Relaxed structures: TaNbP2

Films of TaNbP2 with (100) faces were cut to different thicknesses. Each has the bulk's composition, and bare surfaces. Indices refer to the conventional cell of the ordered crystal (Imm2). On the tetragonal axes of the simpler crystal in which Nb and Ta aren't told apart, (100) is of the type {100}. The in-plane lattice was held at the bulk's, and all atoms relaxed.

The (100) surface of TaNbP2 (Imm2), 5.0 Å film, relaxed in PBEsol:
12
Lattice="11.2964 0 0 0 3.3202 0 0 0 16.307" pbc="T T F"
P 6.749 1.66 6.503
P 3.8 0 6.592
Ta 8.564 0 6.557
Nb 11.081 1.66 6.555
P 0.781 0 8.154
Nb 5.724 0 8.154
Ta 2.783 1.66 8.154
P 9.35 1.66 8.154
P 3.8 0 9.715
Ta 8.564 0 9.75
P 6.749 1.66 9.804
Nb 11.081 1.66 9.752

The (100) surface of TaNbP2 (Imm2), 6.6 Å film, relaxed in PBEsol:
16
Lattice="11.2964 0 0 0 3.3202 0 0 0 17.9605" pbc="T T F"
P 3.789 0 6.367
P 6.819 1.66 6.474
Ta 8.615 0 6.729
Nb 11.056 1.66 6.708
Nb 5.661 0 7.966
Ta 2.779 1.66 7.964
P 0.825 0 8.185
P 9.375 1.66 8.398
P 3.727 0 9.562
P 6.474 1.66 9.776
Ta 8.428 0 9.997
Nb 0.013 1.66 9.995
Ta 2.967 1.66 11.232
Nb 5.407 0 11.253
P 1.171 0 11.486
P 9.437 1.66 11.593

The (100) surface of TaNbP2 (Imm2), 8.3 Å film, relaxed in PBEsol:
20
Lattice="11.2964 0 0 0 3.3202 0 0 0 19.614" pbc="T T F"
P 3.768 0 6.497
P 6.766 1.66 6.505
Ta 8.578 0 6.599
Nb 11.096 1.66 6.585
P 0.887 0 8.102
Nb 5.651 0 8.067
Ta 2.839 1.66 8.133
P 9.387 1.66 8.232
P 3.78 0 9.807
Ta 8.405 0 9.807
Nb 0.003 1.66 9.807
P 6.516 1.66 9.807
P 9.387 1.66 11.382
P 0.887 0 11.512
Nb 5.651 0 11.547
Ta 2.839 1.66 11.481
Ta 8.578 0 13.015
Nb 11.096 1.66 13.029
P 3.768 0 13.117
P 6.766 1.66 13.109

The (100) surface of TaNbP2 (Imm2), 9.9 Å film, relaxed in PBEsol:
24
Lattice="11.2964 0 0 0 3.3202 0 0 0 21.2675" pbc="T T F"
P 3.773 0 6.435
P 6.785 1.66 6.463
Ta 8.593 0 6.663
Nb 11.104 1.66 6.654
Nb 5.661 0 7.994
Ta 2.816 1.66 8.047
P 0.868 0 8.16
P 9.379 1.66 8.298
P 3.759 0 9.703
P 6.552 1.66 9.74
Ta 8.448 0 9.914
Nb 11.289 1.66 9.884
Nb 5.641 0 11.383
Ta 2.8 1.66 11.354
P 0.903 0 11.528
P 9.407 1.66 11.564
P 3.731 0 12.97
P 6.516 1.66 13.108
Ta 8.464 0 13.221
Nb 0.013 1.66 13.273
Nb 5.456 0 14.614
Ta 2.945 1.66 14.605
P 1.137 0 14.805
P 9.421 1.66 14.832
